Crystal record: Au4In3GaO8 (P-3m1)

Au4In3GaO8 was derived from Cu4In3GaO8 (P-3m1; itself made from CuInO2 by substitution) by replacing Cu by Au.

Method
The DFT code relaxed the cell in r2SCAN, with the DFT code's soft PAW datasets, plane waves to 500 eV, Gaussian smearing of 0.1 eV. That geometry also served for the hybrid HSE06. A copy was also relaxed with PBEsol.

Computing times, on virtual CPUs of a shared AMD EPYC server
Method | k-points | One run
r2SCAN | 11×11×2 | 85 s on 1 CPU
PBEsol | 11×11×2 | 46 s on 1 CPU
HSE06 | 6×6×1 | 52 s on 2 CPUs
One run is the wall time to compute the 16-atom cell from scratch, at fixed geometry with those k-points, plus any analysis of its bands, orbitals and charges, which differs between methods.

The density of states is a broadened average over interpolated bands, and can be 20% or more from the value at the Fermi level itself.

Structure
The crystal is trigonal (P-3m1). Its primitive cell in extended XYZ format, in Å:
16
Lattice="3.2358 0 0 -1.6179 2.8023 0 0 0 24.7914" pbc="T T T"
O 0 1.868 19.591
O 1.618 0.934 1.084
O 0 1.868 23.707
O 1.618 0.934 5.2
O 0 1.868 7.369
O 1.618 0.934 13.303
O 0 1.868 11.489
O 1.618 0.934 17.422
Au 1.618 0.934 3.142
Au 0 1.868 21.649
Au 1.618 0.934 15.364
Au 0 1.868 9.428
Ga 0 0 12.396
In 0 0 18.507
In 0 0 0
In 0 0 6.284

Properties
Band gap (eV): r2SCAN gives 0.16, HSE06 gives 0.94, PBEsol gives 0.00
Formation energy (eV/atom): r2SCAN gives −1.173, PBEsol gives −1.023
Volume per atom (Å³): r2SCAN gives 14.05, PBEsol gives 13.94
Bulk modulus (GPa): PBEsol gives 141
Density of states within 0.4 eV of E_F (states/eV per atom): PBEsol gives 0.18
Shear modulus (GPa): PBEsol gives 37

Stability
At 0 K, PBEsol finds no imaginary vibration at the zone centre.